Computed properties of CdMgC2S6 (R-3)

CdMgC2S6 was derived from CdZnC2S6 (R-3; itself made from ZnCO3 by substitution) by replacing Zn by Mg.

The geometry is from PBE (VASP, 520 eV cutoff) under symmetry constraints. Values from the machine-learned potential PET-OMat-S follow a separate relaxation.

Computing times, on virtual CPUs of a shared server
Method | k-points | One run
PBE (VASP) | 6×6×6 | 2.4 min on 2 CPUs
PET-OMat-S | n/a | under 1 s on 1 CPU
One run is the wall time to compute the 10-atom cell from scratch, at fixed geometry with those k-points, plus any analysis of its bands, orbitals and charges, which differs between methods.

A machine-learned potential finds that this structure, once disturbed, distorts and gains at least 9 meV per atom. The formation energy's elemental references include diamond-cubic C and the S8 molecule. In PBE, the valence edge lies off the points of symmetry and was only roughly located, which at times puts the hole mass 10% or more off.

The crystal is trigonal (R-3). Its primitive cell in extended XYZ format, in Å:
10
Lattice="2.9863 1.7242 6.3929 -2.9863 1.7242 6.3929 0 -3.4483 6.3929" pbc="T T T"
C 0 0 4.841
C 0 0 14.338
S 1.276 1.791 11.221
S 0.913 -2 11.221
S 2.189 -0.21 7.958
S -1.276 -1.791 7.958
S -0.913 2 7.958
S -2.189 0.21 11.221
Mg 0 0 0
Cd 0 0 9.589

Mg has 6 S at 2.61 Å; Cd has 6 S at 2.74 Å; C has 3 S at 1.71 Å.

Property | PBE | PET-OMat-S
Band gap (eV) | 0.87 | n/a
Formation energy (eV/atom) | −0.158 | −0.137
Volume per atom (Å³) | 19.75 | 19.79
Bulk modulus (GPa) | n/a | 46
Harmonic-mean electron mass (m_e) | 0.507 | n/a
Harmonic-mean hole mass (m_e) | 1.09 | n/a

In PBE the gap is indirect; the valence edge is mainly S p; the conduction edge is mainly C p and S p.

At 0 K, PET-OMat-S finds it unstable, with imaginary vibration at the zone centre (down to 57i cm⁻¹).